Relaxed structures: Sr3HfZr2O9

A uniaxial stress strained Sr3HfZr2O9 along [001]. Positive strain is tensile. The atoms and the rest of the lattice relaxed, so that the only stress is the imposed one.

Sr3HfZr2O9 (P4/mmm), unstable to distortion according to a learned potential, relaxed in revTPSS (VASP):
{"group": "P4/mmm", "cell": {"a": 4.146, "c": 12.439}, "sites": [["Hf", "1d", 0.5, 0.5, 0.5], ["O", "1c", 0.5, 0.5, 0], ["O", "2e", 0, 0.5, 0.5], ["O", "2h", 0.5, 0.5, 0.3349], ["O", "4i", 0, 0.5, 0.1673], ["Sr", "1a", 0, 0, 0], ["Sr", "2g", 0, 0, 0.3349], ["Zr", "2h", 0.5, 0.5, 0.1674]]}

Sr3HfZr2O9 (P4/mmm), -1% uniaxial strain along [001], relaxed in r2SCAN (VASP):
{"group": "P4/mmm", "cell": {"a": 4.143, "c": 12.285}, "sites": [["Hf", "1d", 0.5, 0.5, 0.5], ["O", "1c", 0.5, 0.5, 0], ["O", "2e", 0, 0.5, 0.5], ["O", "2h", 0.5, 0.5, 0.335], ["O", "4i", 0, 0.5, 0.1673], ["Sr", "1a", 0, 0, 0], ["Sr", "2g", 0, 0, 0.3348], ["Zr", "2h", 0.5, 0.5, 0.1674]]}

Sr3HfZr2O9 (P4/mmm), -1% uniaxial strain along [001], relaxed in PBEsol (VASP):
{"group": "P4/mmm", "cell": {"a": 4.128, "c": 12.241}, "sites": [["Hf", "1d", 0.5, 0.5, 0.5], ["O", "1c", 0.5, 0.5, 0], ["O", "2e", 0, 0.5, 0.5], ["O", "2h", 0.5, 0.5, 0.3347], ["O", "4i", 0, 0.5, 0.1672], ["Sr", "1a", 0, 0, 0], ["Sr", "2g", 0, 0, 0.3345], ["Zr", "2h", 0.5, 0.5, 0.1673]]}

Sr3HfZr2O9 (P4/mmm), -1% uniaxial strain along [001], relaxed in revTPSS (VASP):
{"group": "P4/mmm", "cell": {"a": 4.153, "c": 12.314}, "sites": [["Hf", "1d", 0.5, 0.5, 0.5], ["O", "1c", 0.5, 0.5, 0], ["O", "2e", 0, 0.5, 0.5], ["O", "2h", 0.5, 0.5, 0.3348], ["O", "4i", 0, 0.5, 0.1673], ["Sr", "1a", 0, 0, 0], ["Sr", "2g", 0, 0, 0.3347], ["Zr", "2h", 0.5, 0.5, 0.1673]]}

Sr3HfZr2O9 (P4/mmm), +1% uniaxial strain along [001], relaxed in r2SCAN (VASP):
{"group": "P4/mmm", "cell": {"a": 4.128, "c": 12.533}, "sites": [["Hf", "1d", 0.5, 0.5, 0.5], ["O", "1c", 0.5, 0.5, 0], ["O", "2e", 0, 0.5, 0.5], ["O", "2h", 0.5, 0.5, 0.3352], ["O", "4i", 0, 0.5, 0.1674], ["Sr", "1a", 0, 0, 0], ["Sr", "2g", 0, 0, 0.3352], ["Zr", "2h", 0.5, 0.5, 0.1675]]}

Sr3HfZr2O9 (P4/mmm), +1% uniaxial strain along [001], relaxed in PBEsol (VASP):
{"group": "P4/mmm", "cell": {"a": 4.114, "c": 12.488}, "sites": [["Hf", "1d", 0.5, 0.5, 0.5], ["O", "1c", 0.5, 0.5, 0], ["O", "2e", 0, 0.5, 0.5], ["O", "2h", 0.5, 0.5, 0.3349], ["O", "4i", 0, 0.5, 0.1673], ["Sr", "1a", 0, 0, 0], ["Sr", "2g", 0, 0, 0.3349], ["Zr", "2h", 0.5, 0.5, 0.1674]]}

Sr3HfZr2O9 (P4/mmm), +1% uniaxial strain along [001], relaxed in revTPSS (VASP):
{"group": "P4/mmm", "cell": {"a": 4.138, "c": 12.563}, "sites": [["Hf", "1d", 0.5, 0.5, 0.5], ["O", "1c", 0.5, 0.5, 0], ["O", "2e", 0, 0.5, 0.5], ["O", "2h", 0.5, 0.5, 0.335], ["O", "4i", 0, 0.5, 0.1674], ["Sr", "1a", 0, 0, 0], ["Sr", "2g", 0, 0, 0.335], ["Zr", "2h", 0.5, 0.5, 0.1674]]}

Sr3HfZr2O9 (P4/mmm), +2% uniaxial strain along [001], relaxed in r2SCAN (VASP):
{"group": "P4/mmm", "cell": {"a": 4.12, "c": 12.657}, "sites": [["Hf", "1d", 0.5, 0.5, 0.5], ["O", "1c", 0.5, 0.5, 0], ["O", "2e", 0, 0.5, 0.5], ["O", "2h", 0.5, 0.5, 0.3353], ["O", "4i", 0, 0.5, 0.1675], ["Sr", "1a", 0, 0, 0], ["Sr", "2g", 0, 0, 0.3354], ["Zr", "2h", 0.5, 0.5, 0.1675]]}

Sr3HfZr2O9 (P4/mmm), +2% uniaxial strain along [001], relaxed in PBEsol (VASP):
{"group": "P4/mmm", "cell": {"a": 4.107, "c": 12.612}, "sites": [["Hf", "1d", 0.5, 0.5, 0.5], ["O", "1c", 0.5, 0.5, 0], ["O", "2e", 0, 0.5, 0.5], ["O", "2h", 0.5, 0.5, 0.335], ["O", "4i", 0, 0.5, 0.1673], ["Sr", "1a", 0, 0, 0], ["Sr", "2g", 0, 0, 0.335], ["Zr", "2h", 0.5, 0.5, 0.1674]]}

Sr3HfZr2O9 (P4/mmm), +2% uniaxial strain along [001], relaxed in revTPSS (VASP):
{"group": "P4/mmm", "cell": {"a": 4.131, "c": 12.688}, "sites": [["Hf", "1d", 0.5, 0.5, 0.5], ["O", "1c", 0.5, 0.5, 0], ["O", "2e", 0, 0.5, 0.5], ["O", "2h", 0.5, 0.5, 0.3351], ["O", "4i", 0, 0.5, 0.1674], ["Sr", "1a", 0, 0, 0], ["Sr", "2g", 0, 0, 0.3352], ["Zr", "2h", 0.5, 0.5, 0.1674]]}

Sr3HfZr2O9 (P4/mmm), +2% uniaxial strain along [001], other dimensions held, relaxed in r2SCAN (VASP):
{"group": "P4/mmm", "cell": {"a": 4.135, "c": 12.657}, "sites": [["Hf", "1d", 0.5, 0.5, 0.5], ["O", "1c", 0.5, 0.5, 0], ["O", "2e", 0, 0.5, 0.5], ["O", "2h", 0.5, 0.5, 0.3354], ["O", "4i", 0, 0.5, 0.1675], ["Sr", "1a", 0, 0, 0], ["Sr", "2g", 0, 0, 0.3354], ["Zr", "2h", 0.5, 0.5, 0.1675]]}

Sr3HfZr2O9 (P4/mmm), +2% uniaxial strain along [001], other dimensions held, relaxed in PBEsol (VASP):
{"group": "P4/mmm", "cell": {"a": 4.121, "c": 12.612}, "sites": [["Hf", "1d", 0.5, 0.5, 0.5], ["O", "1c", 0.5, 0.5, 0], ["O", "2e", 0, 0.5, 0.5], ["O", "2h", 0.5, 0.5, 0.335], ["O", "4i", 0, 0.5, 0.1673], ["Sr", "1a", 0, 0, 0], ["Sr", "2g", 0, 0, 0.335], ["Zr", "2h", 0.5, 0.5, 0.1674]]}

Sr3HfZr2O9 (P4/mmm), +2% uniaxial strain along [001], other dimensions held, relaxed in revTPSS (VASP):
{"group": "P4/mmm", "cell": {"a": 4.146, "c": 12.688}, "sites": [["Hf", "1d", 0.5, 0.5, 0.5], ["O", "1c", 0.5, 0.5, 0], ["O", "2e", 0, 0.5, 0.5], ["O", "2h", 0.5, 0.5, 0.3351], ["O", "4i", 0, 0.5, 0.1674], ["Sr", "1a", 0, 0, 0], ["Sr", "2g", 0, 0, 0.3352], ["Zr", "2h", 0.5, 0.5, 0.1674]]}
